Relaxed structures: CdGePAs

In CdGePAs, every Cd atom was replaced by Zn or Hg. Each began in the structure of CdGePAs, and the atoms and the lattice relaxed within its symmetry.

CdGePAs (I212121), relaxed in LDA (SIESTA):
{"group": "I2_12_12_1", "cell": {"a": 5.733, "b": 5.829, "c": 11.117}, "sites": [["As", "4a", 0.2333, 0, 0.25], ["Cd", "4c", 0, 0.25, 0.6147], ["Ge", "4c", 0, 0.25, 0.1224], ["P", "4b", 0.25, 0.4693, 0]]}

ZnGePAs (I212121), relaxed in r2SCAN (our DFT code):
{"group": "I2_12_12_1", "cell": {"a": 5.535, "b": 5.574, "c": 10.976}, "sites": [["As", "4a", 0.2467, 0, 0.75], ["Ge", "4c", 0, 0.25, 0.1223], ["P", "4b", 0.25, 0.4921, 0], ["Zn", "4c", 0, 0.25, 0.6167]]}

ZnGePAs (I212121), relaxed in LDA (SIESTA):
{"group": "I2_12_12_1", "cell": {"a": 5.493, "b": 5.537, "c": 10.951}, "sites": [["As", "4a", 0.2426, 0, 0.75], ["Ge", "4c", 0, 0.25, 0.122], ["P", "4b", 0.25, 0.496, 0], ["Zn", "4c", 0, 0.25, 0.6162]]}

HgGePAs (I212121), relaxed in PBEsol (our DFT code):
{"group": "I2_12_12_1", "cell": {"a": 5.77, "b": 5.836, "c": 11.193}, "sites": [["As", "4a", 0.2315, 0, 0.25], ["Ge", "4c", 0, 0.25, 0.1226], ["Hg", "4c", 0, 0.25, 0.6137], ["P", "4b", 0.25, 0.4683, 0]]}

HgGePAs (I212121), relaxed in LDA (SIESTA):
{"group": "I2_12_12_1", "cell": {"a": 5.73, "b": 5.834, "c": 11.167}, "sites": [["As", "4a", 0.235, 0, 0.25], ["Ge", "4c", 0, 0.25, 0.1234], ["Hg", "4c", 0, 0.25, 0.6115], ["P", "4b", 0.25, 0.4689, 0]]}

HgGePAs (I212121), held on the lattice of CdGePAs, relaxed in r2SCAN (our DFT code):
{"group": "I2_12_12_1", "cell": {"a": 5.824, "b": 5.905, "c": 11.076}, "sites": [["As", "4a", 0.2271, 0, 0.25], ["Ge", "4c", 0, 0.25, 0.1224], ["Hg", "4c", 0, 0.25, 0.6144], ["P", "4b", 0.25, 0.4651, 0]]}

HgGePAs (I212121), held on the lattice of CdGePAs, relaxed in PBEsol (our DFT code):
{"group": "I2_12_12_1", "cell": {"a": 5.775, "b": 5.863, "c": 11.093}, "sites": [["As", "4a", 0.2313, 0, 0.25], ["Ge", "4c", 0, 0.25, 0.1226], ["Hg", "4c", 0, 0.25, 0.6137], ["P", "4b", 0.25, 0.4681, 0]]}

HgGePAs (I212121), held on the lattice of CdGePAs, relaxed in LDA (SIESTA):
{"group": "I2_12_12_1", "cell": {"a": 5.733, "b": 5.829, "c": 11.116}, "sites": [["As", "4a", 0.2348, 0, 0.25], ["Ge", "4c", 0, 0.25, 0.1234], ["Hg", "4c", 0, 0.25, 0.6115], ["P", "4b", 0.25, 0.4688, 0]]}
